Relaxed structures: RbMo3S3

In RbMo3S3, one Rb atom in 4 was replaced by K or Cs. All runs used one cell of 28 atoms, in which the atoms and the lattice relaxed.

RbMo3S3 (P63/m), relaxed in r2SCAN (our DFT code):
{"group": "P6_3/m", "cell": {"a": 9.097, "c": 4.425}, "sites": [["Mo", "6h", 0.0287, 0.8489, 0.25], ["Rb", "2c", "1/3", "2/3", 0.25], ["S", "6h", 0.0563, 0.715, 0.75]]}

RbMo3S3 (P63/m), relaxed in PBEsol (our DFT code):
{"group": "P6_3/m", "cell": {"a": 8.971, "c": 4.401}, "sites": [["Mo", "6h", 0.0287, 0.8459, 0.25], ["Rb", "2c", "1/3", "2/3", 0.25], ["S", "6h", 0.0553, 0.714, 0.75]]}

RbMo3S3 (P63/m), relaxed in BEEF-vdW (VASP):
{"group": "P6_3/m", "cell": {"a": 9.223, "c": 4.456}, "sites": [["Mo", "6h", 0.03, 0.1793, 0.75], ["Rb", "2d", "1/3", "2/3", 0.75], ["S", "6h", 0.0584, 0.3388, 0.25]]}

RbMo3S3 (P63/m), relaxed in r2SCAN+SOC (our DFT code):
{"group": "P6_3/m", "cell": {"a": 9.099, "c": 4.425}, "sites": [["Mo", "6h", 0.0288, 0.849, 0.25], ["Rb", "2c", "1/3", "2/3", 0.25], ["S", "6h", 0.0565, 0.7152, 0.75]]}

RbMo3S3 (P63/m), relaxed in HSE12s (our DFT code):
{"group": "P6_3/m", "cell": {"a": 9.137, "c": 4.393}, "sites": [["Mo", "6h", 0.0285, 0.1768, 0.75], ["Rb", "2d", "1/3", "2/3", 0.75], ["S", "6h", 0.0557, 0.3368, 0.25]]}

K substituting for Rb in RbMo3S3 (P63/m), 1 in 4, relaxed in r2SCAN (our DFT code):
{"group": "P-6", "cell": {"a": 9.046, "c": 8.849}, "sites": [["K", "1f", "2/3", "1/3", 0.5], ["Mo", "3j", 0.1811, 0.0297, 0], ["Mo", "3k", 0.1811, 0.0293, 0.5], ["Mo", "6l", 0.0296, 0.8485, 0.2501], ["Rb", "1e", "2/3", "1/3", 0], ["Rb", "2h", "1/3", "2/3", 0.2504], ["S", "3j", 0.0582, 0.7147, 0], ["S", "3k", 0.0561, 0.7129, 0.5], ["S", "6l", 0.3441, 0.0587, 0.2506]]}

K substituting for Rb in RbMo3S3 (P63/m), 1 in 4, relaxed in PBEsol (our DFT code):
{"group": "P-6", "cell": {"a": 8.92, "c": 8.801}, "sites": [["K", "1f", "2/3", "1/3", 0.5], ["Mo", "3j", 0.184, 0.0295, 0], ["Mo", "3k", 0.184, 0.029, 0.5], ["Mo", "6l", 0.0294, 0.8455, 0.2501], ["Rb", "1e", "2/3", "1/3", 0], ["Rb", "2h", "1/3", "2/3", 0.2504], ["S", "3j", 0.0568, 0.7133, 0], ["S", "3k", 0.0547, 0.7116, 0.5], ["S", "6l", 0.3439, 0.0572, 0.2504]]}

K substituting for Rb in RbMo3S3 (P63/m), 1 in 4, relaxed in BEEF-vdW (VASP):
{"group": "P-6", "cell": {"a": 9.164, "c": 8.91}, "sites": [["K", "1f", "2/3", "1/3", 0.5], ["Mo", "3j", 0.1807, 0.0311, 0], ["Mo", "3k", 0.1807, 0.0307, 0.5], ["Mo", "6l", 0.0311, 0.8504, 0.2501], ["Rb", "1e", "2/3", "1/3", 0], ["Rb", "2h", "1/3", "2/3", 0.2505], ["S", "3j", 0.0606, 0.7193, 0], ["S", "3k", 0.0583, 0.7174, 0.5], ["S", "6l", 0.342, 0.0612, 0.2507]]}

K substituting for Rb in RbMo3S3 (P63/m), 1 in 4, relaxed in r2SCAN+SOC (our DFT code):
{"group": "P-6", "cell": {"a": 9.045, "c": 8.849}, "sites": [["K", "1b", 0, 0, 0.5], ["Mo", "3j", 0.1819, 0.4855, 0], ["Mo", "3k", 0.1815, 0.4856, 0.5], ["Mo", "6l", 0.1522, 0.6371, 0.2501], ["Rb", "1a", 0, 0, 0], ["Rb", "2i", "2/3", "1/3", 0.2504], ["S", "3j", 0.3915, 0.3813, 0], ["S", "3k", 0.3894, 0.3796, 0.5], ["S", "6l", 0.0479, 0.3226, 0.2506]]}

Cs substituting for Rb in RbMo3S3 (P63/m), 1 in 4, relaxed in r2SCAN (our DFT code):
{"group": "P-6", "cell": {"a": 9.19, "c": 8.852}, "sites": [["Cs", "1b", 0, 0, 0.5], ["Mo", "3j", 0.183, 0.489, 0], ["Mo", "3k", 0.1836, 0.4889, 0.5], ["Mo", "6l", 0.1556, 0.6392, 0.2499], ["Rb", "1a", 0, 0, 0], ["Rb", "2i", "2/3", "1/3", 0.2494], ["S", "3j", 0.387, 0.3829, 0], ["S", "3k", 0.3902, 0.3855, 0.5], ["S", "6l", 0.0497, 0.3301, 0.2492]]}

Cs substituting for Rb in RbMo3S3 (P63/m), 1 in 4, relaxed in PBEsol (our DFT code):
{"group": "P-6", "cell": {"a": 9.05, "c": 8.804}, "sites": [["Cs", "1b", 0, 0, 0.5], ["Mo", "3j", 0.1799, 0.4858, 0], ["Mo", "3k", 0.1805, 0.4857, 0.5], ["Mo", "6l", 0.1524, 0.6391, 0.2499], ["Rb", "1a", 0, 0, 0], ["Rb", "2i", "2/3", "1/3", 0.2496], ["S", "3j", 0.3863, 0.3817, 0], ["S", "3k", 0.3892, 0.384, 0.5], ["S", "6l", 0.0484, 0.3293, 0.2494]]}

Cs substituting for Rb in RbMo3S3 (P63/m), 1 in 4, relaxed in BEEF-vdW (VASP):
{"group": "P-6", "cell": {"a": 9.303, "c": 8.914}, "sites": [["Cs", "1f", "2/3", "1/3", 0.5], ["Mo", "3j", 0.1773, 0.0284, 0], ["Mo", "3k", 0.1774, 0.0291, 0.5], ["Mo", "6l", 0.0285, 0.8512, 0.2499], ["Rb", "1e", "2/3", "1/3", 0], ["Rb", "2h", "1/3", "2/3", 0.2495], ["S", "3j", 0.0556, 0.7202, 0], ["S", "3k", 0.0585, 0.7225, 0.5], ["S", "6l", 0.3345, 0.0547, 0.2492]]}

Cs substituting for Rb in RbMo3S3 (P63/m), 1 in 4, relaxed in r2SCAN+SOC (our DFT code):
{"group": "P-6", "cell": {"a": 9.189, "c": 8.853}, "sites": [["Cs", "1e", "2/3", "1/3", 0], ["Mo", "3j", 0.1778, 0.1498, 0], ["Mo", "3k", 0.1777, 0.1504, 0.5], ["Mo", "6l", 0.0274, 0.1778, 0.2501], ["Rb", "1f", "2/3", "1/3", 0.5], ["Rb", "2h", "1/3", "2/3", 0.2506], ["S", "3j", 0.0568, 0.3381, 0], ["S", "3k", 0.0536, 0.3375, 0.5], ["S", "6l", 0.3366, 0.2838, 0.2508]]}
